Crystal record: Ta3NbC2N2 (I4/mmm)

This crystal was modelled from Nb2CN (P4/mmm; itself made from NbN by substitution) by replacing 75% of the Nb by Ta in an ordered pattern.

How was it computed?
We optimised the atoms and lattice with plane-wave r2SCAN in our DFT code, keeping the symmetry. For comparison we relaxed it with the machine-learned potential PET-OMAD-S.

Computing times, on virtual CPUs of a shared Intel Xeon (Granite Rapids) server
Method | k-points | One run
r2SCAN (our DFT code) | 10×10×10 | 85 s on 1 CPU
r2SCAN (VASP) | 10×10×10 | not given
PET-OMAD-S | n/a | under 1 s on 1 CPU
One run is the wall time to compute the 8-atom cell from scratch, at fixed geometry with those k-points, plus any analysis of its bands, orbitals and charges, which differs between methods.

The density of states is a broadened average over interpolated bands, and can be 20% or more from the value at the Fermi level itself. The formation energy's elemental references include diamond-cubic C.

Where are the atoms?
The crystal is tetragonal (I4/mmm). Its primitive cell in extended XYZ format, in Å:
8
Lattice="3.1333 -3.1333 0 3.1333 3.1333 0 -3.1333 0 4.4367" pbc="T T T"
C 0 0 0
C 3.133 0 0
N 1.567 1.567 2.201
N 1.567 -1.567 2.235
Ta 0 0 2.218
Ta 3.133 0 2.218
Ta 1.567 1.567 0
Nb 1.567 -1.567 0

What does the calculation predict?
Property | Method and value
Formation energy (eV/atom) | r2SCAN gives −0.877, PET-OMAD-S gives −0.902
Volume per atom (Å³) | r2SCAN gives 10.89, PET-OMAD-S gives 10.71
Density of states within 0.4 eV of E_F (states/eV per atom) | r2SCAN gives 0.37

It has no band gap in r2SCAN, and the states at the Fermi level are mainly Ta d and Nb d.

What is known of its stability?
At 0 K, PET-OMAD-S finds it unstable, with imaginary vibration at the zone centre (down to 114i cm⁻¹). Its r2SCAN energy of mixing from Nb2CN and Ta2CN in the P4/mmm structure is +4 meV/atom.